Relaxed structures: Fe3Co2Ni7

Biaxial strain was applied to Fe3Co2Ni7 in the (001) plane. Positive strain is tensile. Indices refer to the conventional cell of the ordered crystal (C2). On the cubic axes of the simpler crystal in which Co and Ni aren't told apart, (001) is of the type {111}. The atoms and the rest of the lattice relaxed, so that the only stress is the imposed one.

Fe3Co2Ni7 (C2), spin-polarized, relaxed in r2SCAN:
{"group": "C2", "cell": {"a": 8.595, "b": 4.986, "c": 6.082, "beta": 90.13}, "sites": [["Co", "4c", 0.0839, 0.7504, 0.3326], ["Fe", "2a", 0, 0.9963, 0], ["Fe", "4c", 0.1657, 0.5028, 0.6648], ["Ni", "2a", 0, 0.4949, 0], ["Ni", "4c", 0.0834, 0.2494, 0.3354], ["Ni", "4c", 0.1667, 0.0028, 0.6682], ["Ni", "4c", 0.2499, 0.7491, 0.9985]]}

Fe3Co2Ni7 (C2), -2% biaxial strain in the (001) plane, spin-polarized, relaxed in PBEsol:
{"group": "C2", "cell": {"a": 8.337, "b": 4.846, "c": 6.101, "beta": 90.56}, "sites": [["Co", "4c", 0.0839, 0.7499, 0.3334], ["Fe", "2a", 0, 0.9968, 0], ["Fe", "4c", 0.1653, 0.5022, 0.6644], ["Ni", "2a", 0, 0.4984, 0], ["Ni", "4c", 0.0839, 0.2494, 0.3329], ["Ni", "4c", 0.1667, 0.0012, 0.6669], ["Ni", "4c", 0.25, 0.2496, 0.9995]]}

Fe3Co2Ni7 (C2), -1% biaxial strain in the (001) plane, spin-polarized, relaxed in PBEsol:
{"group": "C2", "cell": {"a": 8.422, "b": 4.896, "c": 6.068, "beta": 90.53}, "sites": [["Co", "4c", 0.0839, 0.7499, 0.3335], ["Fe", "2a", 0, 0.9969, 0], ["Fe", "4c", 0.1654, 0.5021, 0.6645], ["Ni", "2a", 0, 0.4984, 0], ["Ni", "4c", 0.0839, 0.2494, 0.3331], ["Ni", "4c", 0.1667, 0.0012, 0.667], ["Ni", "4c", 0.25, 0.2498, 0.9997]]}

Fe3Co2Ni7 (C2), +1% biaxial strain in the (001) plane, spin-polarized, relaxed in PBEsol:
{"group": "C2", "cell": {"a": 8.592, "b": 4.995, "c": 6.003, "beta": 90.46}, "sites": [["Co", "4c", 0.0838, 0.7496, 0.3336], ["Fe", "2a", 0, 0.9972, 0], ["Fe", "4c", 0.1655, 0.5019, 0.6648], ["Ni", "2a", 0, 0.4985, 0], ["Ni", "4c", 0.0838, 0.2493, 0.3335], ["Ni", "4c", 0.1668, 0.0012, 0.6672], ["Ni", "4c", 0.2499, 0.7501, 0]]}

Fe3Co2Ni7 (C2), +2% biaxial strain in the (001) plane, spin-polarized, relaxed in PBEsol:
{"group": "C2", "cell": {"a": 8.677, "b": 5.044, "c": 5.972, "beta": 90.41}, "sites": [["Co", "4c", 0.0837, 0.7494, 0.3337], ["Fe", "2a", 0, 0.9974, 0], ["Fe", "4c", 0.1656, 0.5018, 0.665], ["Ni", "2a", 0, 0.4986, 0], ["Ni", "4c", 0.0838, 0.2492, 0.3336], ["Ni", "4c", 0.1669, 0.0012, 0.6672], ["Ni", "4c", 0.2498, 0.7504, 0.9998]]}

Fe3Co2Ni7 (C2), +2% biaxial strain in the (001) plane, spin-polarized, relaxed in r2SCAN:
{"group": "C2", "cell": {"a": 8.77, "b": 5.088, "c": 6.021, "beta": 90.05}, "sites": [["Co", "4c", 0.0837, 0.7502, 0.333], ["Fe", "2a", 0, 0.997, 0], ["Fe", "4c", 0.1658, 0.5025, 0.665], ["Ni", "2a", 0, 0.4949, 0], ["Ni", "4c", 0.0833, 0.2492, 0.3353], ["Ni", "4c", 0.1667, 0.0028, 0.6683], ["Ni", "4c", 0.2497, 0.7494, 0.9985]]}

Fe3Co2Ni7 (C2), +2% biaxial strain in the (001) plane, other dimensions held, spin-polarized, relaxed in PBEsol:
{"group": "C2", "cell": {"a": 8.677, "b": 5.044, "c": 6.035, "beta": 90.51}, "sites": [["Co", "4c", 0.0837, 0.7494, 0.3337], ["Fe", "2a", 0, 0.9973, 0], ["Fe", "4c", 0.1655, 0.5019, 0.6649], ["Ni", "2a", 0, 0.4985, 0], ["Ni", "4c", 0.0838, 0.2492, 0.3336], ["Ni", "4c", 0.1669, 0.0013, 0.6672], ["Ni", "4c", 0.2498, 0.7503, 0.9999]]}
